Computed properties of Ta4WMo3N8 (C2/m)

The starting structure is that of MoN (P6_3/mmc), with 1/2 of the Mo replaced by Ta and 1/8 of the Mo replaced by W in one ordered arrangement.

Structure relaxed by r2SCAN in the program VASP. Relaxed separately: PBEsol (VASP) and the machine-learned potential PET-OMat-S.

Computing times, on virtual CPUs of a shared Intel Xeon server
Method | k-points | One run
r2SCAN (VASP) | 6×6×6 | not given
r2SCAN (GPAW) | 6×6×6 | 24 min on 8 CPUs
PBEsol (VASP) | 6×6×6 | not given
r2SCAN+rVV10 (VASP) | 6×6×6 | not given
PET-OMat-S | n/a | under 1 s on 1 CPU
One run is the wall time to compute the 16-atom cell from scratch, at fixed geometry with those k-points, plus any analysis of its bands, orbitals and charges, which differs between methods.

The density of states is a broadened average over interpolated bands, and can be 20% or more from the value at the Fermi level itself.

The crystal is monoclinic, C2/m (No. 12), with a = 11.576 Å, b = 5.837 Å, c = 4.932 Å, β = 90.0°. Its sites are N 8j (0.1250, 0.247, 0.342), 4i (0.3759, 0, 0.158), 4i (0.1245, 0, 0.837); Mo 4e (1/4, 1/4, 0), 2d (0, 1/2, 1/2); Ta 4g (0, 0.250, 0), 4i (0.2508, 0, 0.499); W 2c (0, 0, 1/2).

Method | Formation energy (eV/atom) | Volume per atom (Å³) | Bulk modulus (GPa) | Density of states within 0.4 eV of E_F (states/eV per atom)
r2SCAN | −0.801 | 10.41 | n/a | 0.38
PBEsol | −0.893 | 10.23 | n/a | 0.39
PET-OMat-S | −0.740 | 10.48 | 343 | n/a

It has no band gap in r2SCAN, and the states at the Fermi level are mainly Mo d and Ta d.

At 0 K, PET-OMat-S finds no imaginary vibration in a supercell of 32 atoms.